Relaxed structures: Si7C

One point defect at a time was put into Si7C: Si vacancy (site 2 of 5); O interstitial. The perfect cell has 32 atoms. Its lattice was held, and the atoms relaxed.

A neutral O interstitial in Si7C (Amm2), 32-atom cell, relaxed in PBE (VASP):
33
Lattice="0 7.3999 0 7.3244 -3.7 -5.2193 -7.3244 -3.7 -5.2193" pbc="T T T"
Si -0.057 -5.342 -9.017
Si -0.11 -2.204 -8.884
Si -0.033 -0.036 -7.927
C -0.137 -3.793 -7.761
C 3.698 -3.793 -7.761
Si -1.937 -3.722 -6.716
Si 1.781 -3.745 -6.7
Si -1.863 0.007 -6.562
Si 1.781 -0.015 -6.555
Si 5.425 0.007 -6.562
O -5.544 3.151 -5.48
Si -5.544 -1.594 -5.256
Si 1.781 -1.852 -5.227
Si -1.887 -1.837 -5.239
Si 5.449 -1.837 -5.239
Si -1.936 1.829 -5.211
Si 1.781 1.82 -5.215
Si 5.497 1.829 -5.211
Si -5.544 1.588 -4.938
Si -3.706 -1.642 -3.797
Si -0.056 -1.584 -3.818
Si 3.617 -1.584 -3.818
Si -0.074 1.671 -3.825
Si 3.636 1.671 -3.825
Si -3.653 1.496 -3.665
C -0.032 0.054 -2.667
C 3.594 0.054 -2.667
Si -3.729 3.664 -2.708
Si -0.087 3.75 -2.713
Si 3.649 3.75 -2.713
Si 1.781 0.326 -1.66
Si -1.826 -0.022 -1.497
Si 1.781 3.88 -1.436
